Relaxed structures: TlPb11Sn4S8Se8

A second Tl atom was put on Pb sites at different distances from the first, in Tl-doped Pb3SnS2Se2. All runs used one cell of 32 atoms, in which the atoms and the lattice relaxed.

TlPb11Sn4S8Se8 (P-1), relaxed in r2SCAN:
{"group": "P-1", "cell": {"a": 9.531, "b": 9.546, "c": 11.313, "alpha": 90.82, "beta": 114.74, "gamma": 107.06}, "sites": [["Pb", "1a", 0, 0, 0], ["Pb", "2i", 0.1217, 0.9395, 0.6938], ["Pb", "2i", 0.1267, 0.4327, 0.1934], ["Pb", "2i", 0.3757, 0.3142, 0.5555], ["Pb", "2i", 0.3774, 0.8166, 0.0562], ["Pb", "2i", 0.4958, 0.2474, 0.2473], ["S", "2i", 0.19, 0.1533, 0.2792], ["S", "2i", 0.1994, 0.6441, 0.7977], ["S", "2i", 0.3115, 0.0872, 0.9705], ["S", "2i", 0.3242, 0.6144, 0.4652], ["Se", "2i", 0.0577, 0.2074, 0.6038], ["Se", "2i", 0.0604, 0.7145, 0.0953], ["Se", "2i", 0.4288, 0.0334, 0.6463], ["Se", "2i", 0.4394, 0.5292, 0.1581], ["Sn", "2i", 0.2463, 0.3868, 0.8732], ["Sn", "2i", 0.2524, 0.8684, 0.3785], ["Tl", "1g", 0, 0.5, 0.5]]}

TlPb11Sn4S8Se8 (P-1), relaxed in PBEsol:
{"group": "P-1", "cell": {"a": 9.404, "b": 9.417, "c": 11.148, "alpha": 75.17, "beta": 65.12, "gamma": 72.82}, "sites": [["Pb", "1f", 0.5, 0, 0.5], ["Pb", "2i", 0.0698, 0.9335, 0.807], ["Pb", "2i", 0.1787, 0.8169, 0.4451], ["Pb", "2i", 0.2488, 0.2496, 0.2503], ["Pb", "2i", 0.3194, 0.6822, 0.0555], ["Pb", "2i", 0.4289, 0.567, 0.6957], ["S", "2i", 0.0961, 0.6486, 0.7076], ["S", "2i", 0.1588, 0.0989, 0.5314], ["S", "2i", 0.3543, 0.3924, 0.967], ["S", "2i", 0.4092, 0.8505, 0.7812], ["Se", "2i", 0.0409, 0.2086, 0.8998], ["Se", "2i", 0.2165, 0.5329, 0.3452], ["Se", "2i", 0.2836, 0.9669, 0.15], ["Se", "2i", 0.4668, 0.2851, 0.5955], ["Sn", "2i", 0.1256, 0.3777, 0.6259], ["Sn", "2i", 0.3743, 0.1257, 0.8761], ["Tl", "1c", 0, 0.5, 0]]}

TlPb5Sn2S4Se4 (P1), close pair, relaxed in r2SCAN:
32
Lattice="-7.0861 -6.4427 0.0141 -5.7488 2.1095 -7.3748 8.3773 -2.135 -7.441" pbc="T T T"
Pb -1.192 -2.212 -13.037
Se -3.075 -4.375 -12.16
Sn 1.977 -0.071 -10.983
Se -7.046 -4.24 -10.343
Se 0.052 -2.038 -10.165
Pb -1.973 -0.027 -9.212
Tl -1.983 -4.301 -9.15
Pb 5.074 -2.195 -9.15
S -3.942 -6.631 -8.505
S 3.295 -4.3 -8.29
S -3.737 -1.949 -8.189
Tl -5.741 -4.296 -7.481
Pb 1.361 -2.192 -7.47
Pb 1.235 -6.43 -7.331
Pb -5.74 -0.075 -7.33
S 6.428 -2.028 -6.551
S -7.651 -1.999 -6.251
S -0.48 -4.291 -6.241
S -0.477 -0.203 -6.101
Pb -2.454 -6.437 -5.646
Pb -9.611 -4.392 -5.567
Pb -2.488 -2.144 -5.604
Se -4.444 -0.007 -4.6
Se 2.502 -1.914 -4.458
Se -4.714 -4.43 -4.448
Sn 0.59 -4.323 -3.785
Sn -6.502 -2.181 -3.8
Sn 0.612 -0.055 -3.731
Se -8.223 -4.499 -3.029
Se -1.05 -2.062 -2.844
Pb -3.424 -4.368 -1.858
S -5.352 -6.347 -1.305

TlPb5Sn2S4Se4 (P1), close pair, relaxed in PBEsol:
32
Lattice="-6.9348 -6.3135 0.0447 -5.6273 2.104 -7.2037 8.2277 -2.0887 -7.278" pbc="T T T"
Pb -1.158 -2.101 -12.731
Se -3.091 -4.179 -11.715
Sn 1.957 -0.002 -10.826
Se 0.084 -6.353 -10.041
Se -6.841 -4.164 -10.031
Se 0.093 -2.025 -10.011
Pb 5.035 -2.094 -8.977
Tl -1.833 -4.196 -8.887
Pb -1.882 0.018 -8.947
S -3.793 -6.429 -8.248
S -10.751 -4.198 -8.177
S 3.137 -4.205 -8.208
S -3.755 -1.966 -8.199
Pb 1.311 -2.073 -7.257
Pb 1.279 -6.3 -7.201
Tl -5.606 -4.206 -7.22
Pb -5.628 -0.013 -7.214
S 6.368 -2.061 -6.308
S -7.509 -2.049 -6.151
S -0.608 -0.076 -6.211
S -0.495 -4.206 -6.113
Pb -2.443 -6.302 -5.485
Pb -9.386 -4.204 -5.454
Pb -2.475 -2.109 -5.526
Se 2.508 -2.07 -4.477
Se -4.388 -0.008 -4.461
Se -4.434 -4.241 -4.367
Sn -6.31 -6.298 -3.589
Sn 0.651 -4.207 -3.627
Sn -6.3 -2.107 -3.601
Se -1.199 -2.146 -2.772
Pb -3.188 -4.209 -1.72

TlPb5Sn2S4Se4 (P1), middle pair, relaxed in r2SCAN:
32
Lattice="-7.0149 -6.4883 0.0328 -5.736 2.1952 -7.3796 8.3042 -2.1409 -7.3806" pbc="T T T"
S 0.797 -0.089 -13.43
Pb -1.206 -2.111 -12.929
Se -3.273 -4.511 -12.026
Sn -5.04 -6.454 -11.087
Sn 1.845 -4.282 -11.125
Sn -5.044 -2.041 -10.923
Se -6.821 -4.441 -10.398
Se 0.038 -6.292 -10.253
Se 0.202 -1.928 -10.195
Pb -2.033 -4.316 -9.187
Tl 5.103 -2.121 -9.067
Pb -1.94 0.028 -9.107
S -3.972 -6.338 -8.764
S -3.841 -2.02 -8.502
S -11 -4.281 -8.377
S 3.214 -4.532 -8.188
Pb 1.317 -6.436 -7.424
Tl -5.796 -4.289 -7.304
Pb 1.203 -2.133 -7.308
Pb -5.737 0.023 -7.305
S -0.691 -4.183 -6.572
S -0.658 -0.192 -6.46
S -7.617 -1.97 -6.182
Pb -2.415 -2.198 -5.556
Pb -2.501 -6.477 -5.483
Pb -9.507 -4.305 -5.549
Se 2.55 -2.039 -4.558
Se -4.53 0.244 -4.565
Se -4.42 -4.436 -4.41
Sn -6.3 -6.472 -3.569
Se -1.258 -2.32 -2.841
Pb -3.283 -4.297 -1.723

TlPb5Sn2S4Se4 (P1), middle pair, relaxed in PBEsol:
32
Lattice="-6.9324 -6.308 0.0578 -5.6116 2.1019 -7.2028 8.2312 -2.0792 -7.2957" pbc="T T T"
Pb -1.128 -2.076 -12.752
Se -3.085 -4.203 -11.695
Sn 1.978 0.01 -10.87
Se 0.104 -6.215 -10.027
Se -6.813 -4.177 -10.024
Se 0.08 -2.072 -9.987
Tl 5.124 -2.088 -8.965
Pb -1.857 0.021 -8.951
Pb -1.897 -4.201 -8.942
S -3.745 -2.008 -8.281
S -3.759 -6.324 -8.225
S 3.117 -4.24 -8.206
S -10.717 -4.206 -8.123
Pb 1.308 -6.268 -7.258
Pb 1.335 -2.071 -7.269
Tl -5.61 -4.2 -7.189
Pb -5.634 -0.006 -7.175
S -0.548 -4.196 -6.279
S 6.411 -2.093 -6.197
S -0.587 -0.072 -6.224
S -7.492 -2.031 -6.12
Pb -2.452 -6.294 -5.492
Pb -2.458 -2.103 -5.506
Pb -9.376 -4.219 -5.446
Se 2.509 -2.065 -4.482
Se -4.389 0.012 -4.493
Se -4.408 -4.214 -4.345
Sn 0.633 -4.188 -3.608
Sn -6.286 -2.111 -3.581
Sn 0.646 0.007 -3.635
Se -1.205 -2.177 -2.812
Pb -3.182 -4.202 -1.698

TlPb5Sn2S4Se4 (P-1), far pair, relaxed in r2SCAN:
{"group": "P-1", "cell": {"a": 9.486, "b": 9.496, "c": 11.36, "alpha": 65.34, "beta": 74.72, "gamma": 73.48}, "sites": [["Pb", "2i", 0.0631, 0.9312, 0.1941], ["Pb", "2i", 0.1823, 0.822, 0.5555], ["Pb", "2i", 0.2504, 0.2513, 0.2479], ["Pb", "2i", 0.3183, 0.6771, 0.945], ["Pb", "2i", 0.4379, 0.5713, 0.306], ["S", "2i", 0.1043, 0.1404, 0.5359], ["S", "2i", 0.1458, 0.5962, 0.2026], ["S", "2i", 0.3571, 0.9034, 0.2981], ["S", "2i", 0.3986, 0.3574, 0.9666], ["Se", "2i", 0.0289, 0.717, 0.8507], ["Se", "2i", 0.2058, 0.0459, 0.8947], ["Se", "2i", 0.2948, 0.4522, 0.6026], ["Se", "2i", 0.4703, 0.7859, 0.647], ["Sn", "2i", 0.1176, 0.3725, 0.8752], ["Sn", "2i", 0.3797, 0.1265, 0.6242], ["Tl", "1d", 0.5, 0, 0], ["Tl", "1g", 0, 0.5, 0.5]]}

TlPb5Sn2S4Se4 (P-1), far pair, relaxed in PBEsol:
{"group": "P-1", "cell": {"a": 9.355, "b": 9.36, "c": 11.177, "alpha": 65.61, "beta": 74.86, "gamma": 73.55}, "sites": [["Pb", "2i", 0.0667, 0.9298, 0.194], ["Pb", "2i", 0.1816, 0.8203, 0.5546], ["Pb", "2i", 0.2501, 0.2498, 0.25], ["Pb", "2i", 0.3185, 0.6797, 0.9454], ["Pb", "2i", 0.4336, 0.5704, 0.3059], ["S", "2i", 0.1064, 0.1451, 0.5342], ["S", "2i", 0.148, 0.5959, 0.2073], ["S", "2i", 0.352, 0.9041, 0.2927], ["S", "2i", 0.3943, 0.3548, 0.9658], ["Se", "2i", 0.0319, 0.715, 0.85], ["Se", "2i", 0.2084, 0.0425, 0.8988], ["Se", "2i", 0.2916, 0.4574, 0.6013], ["Se", "2i", 0.4679, 0.785, 0.6498], ["Sn", "2i", 0.123, 0.3745, 0.875], ["Sn", "2i", 0.3763, 0.1256, 0.6249], ["Tl", "1d", 0.5, 0, 0], ["Tl", "1g", 0, 0.5, 0.5]]}
